TiV2NbO8 (Immm)

The starting structure is that of VO2 (P4_2/mnm), with 1/4 of the V replaced by Nb and 1/4 of the V replaced by Ti in one ordered arrangement.

Quantum ESPRESSO relaxed the cell in PBEsol, with GBRV 1.5 ultrasoft PBEsol pseudopotentials, cutoffs of 40 Ry for the orbitals and 320 Ry for the density, and Gaussian smearing of 0.1 eV. A copy was also relaxed with the machine-learned potential SevenNet-0.

Computing times, on virtual CPUs of a shared server
Method | k-points | One run
PBEsol (Quantum ESPRESSO) | 7×7×7 | 4.7 min on 8 CPUs
SevenNet-0 | n/a | under 1 s on 1 CPU
One run is the wall time to compute the 12-atom cell from scratch, at fixed geometry with those k-points, plus any analysis of its bands, orbitals and charges, which differs between methods.

A machine-learned potential finds that this structure, once disturbed, distorts and gains at least 15 meV per atom. PBEsol often misses the gap of magnetic compounds like this one. Bulk TiV2NbO8 was computed with parallel spins. At its relaxed geometry under PBEsol, one antiparallel start ends about 115 meV per magnetic atom higher, and no other order was tried.

data_TiV2NbO8
_symmetry_space_group_name_H-M 'Immm'
_symmetry_Int_Tables_number 71
_cell_length_a 5.864
_cell_length_b 6.514
_cell_length_c 6.54
_cell_angle_alpha 90
_cell_angle_beta 90
_cell_angle_gamma 90
loop_
_atom_site_label
_atom_site_fract_x
_atom_site_fract_y
_atom_site_fract_z
O1 0.248 0 0.3003
O2 0 0.1917 0
O3 0.5 0.1979 0
Ti1 0 0 0.5
V1 0.2583 0 0
Nb1 0 0.5 0

At 0 K, SevenNet-0 finds it unstable, with imaginary vibration at the zone centre (down to 363i cm⁻¹).

Method | Formation energy (eV/atom) | Spin moment per atom (μB) | Volume per atom (Å³) | Bulk modulus (GPa)
PBEsol | −2.676 | 0.25 | 10.41 | n/a
SevenNet-0 | n/a | n/a | 11.02 | 222

It has no band gap in PBEsol, and the states at the Fermi level are mainly V d.